Computed properties of ZrAuGa2 (P4/mmm)

The starting structure is a calculated one from the Open Quantum Materials Database.

How was it computed?
The geometry is from r2SCAN (our DFT code, 500 eV cutoff) under symmetry constraints. Values from the hybrid HSE06 (our DFT code) follow a separate relaxation.

Computing times, on virtual CPUs of a shared AMD EPYC server
Method | k-points | One run
r2SCAN (our DFT code) | 9×9×9 | 30 s on 1 CPU
OFR2 (VASP) | 9×9×9 | not given
LAK (VASP) | 9×9×9 | not given
HSE06 (our DFT code) | 7×7×7 | 47 s on 2 CPUs
One run is the wall time to compute the 4-atom cell from scratch, at fixed geometry with those k-points, plus any analysis of its bands, orbitals and charges, which differs between methods.

The plasma energy is the unscreened one, from the bands' slopes on the Fermi surface, which was sampled on a fine grid of its own, and not on the k-mesh. It is not the plasmon's energy, which is shifted by transitions between bands. Among metals that have been measured, Drude fits to optical data mostly come within 10% of such values for simple and noble metals. They are up to about 40% lower for transition metals and their compounds, and lower still for strongly correlated ones. The mean over directions is a root mean square. Spin-orbit coupling can matter with Au: in tests on metals with 5d elements, it lowered the plasma energy by 5% typically and 17% at most. The resistivity is only the part that phonons cause in a perfect, ordered crystal, by the Boltzmann equation with harmonic phonons and no thermal expansion. In tests, half of 74 compounds measured 1.1 to 2 times r2SCAN's value, or 1.2 to 2.1 times PBEsol's, in part from their defects. A quarter measured more, carbides often several times as much, and a few about a third less than was computed. Spin-orbit coupling is left out, and can matter with Au: in tests with Ta, W, Re, Ir and Pt, leaving it out put the resistivity 4 to 36% low. The mean over directions is the inverse of the mean conductivity, and is near a polycrystal's value. HSE06 tends to make a metal's bands too wide and its moments too large, so a GGA is often nearer to measurement.

Where are the atoms?
The crystal is tetragonal (P4/mmm). Its primitive cell in JSON:
{"lattice_angstrom": [[4.1978, 0.0, 0.0], [0.0, 4.1978, 0.0], [0.0, 0.0, 3.9618]], "species": ["Ga", "Ga", "Zr", "Au"], "fractional": [[0.0, 0.5, 0.5], [0.5, 0.0, 0.5], [0.0, 0.0, 0.0], [0.5, 0.5, 0.0]]}

What is known of its stability?
At 0 K, r2SCAN finds no imaginary vibration in a supercell of 108 atoms, though the machine-learned potential PET-OMAD-S finds it unstable, with imaginary vibration in a supercell of 32 atoms (down to 43i cm⁻¹).

What does the calculation predict?
Property | r2SCAN | HSE06
Formation energy (eV/atom) | −0.562 | −0.576
Volume per atom (Å³) | 17.45 | 17.51
Resistivity from phonons at 300 K (mean over directions), in μΩ cm | 19.1 | n/a
Drude plasma energy (mean over directions), in eV | 5.11 | n/a

It has no band gap in r2SCAN, and the states at the Fermi level are mainly Zr d and Ga p. It has none in HSE06 either.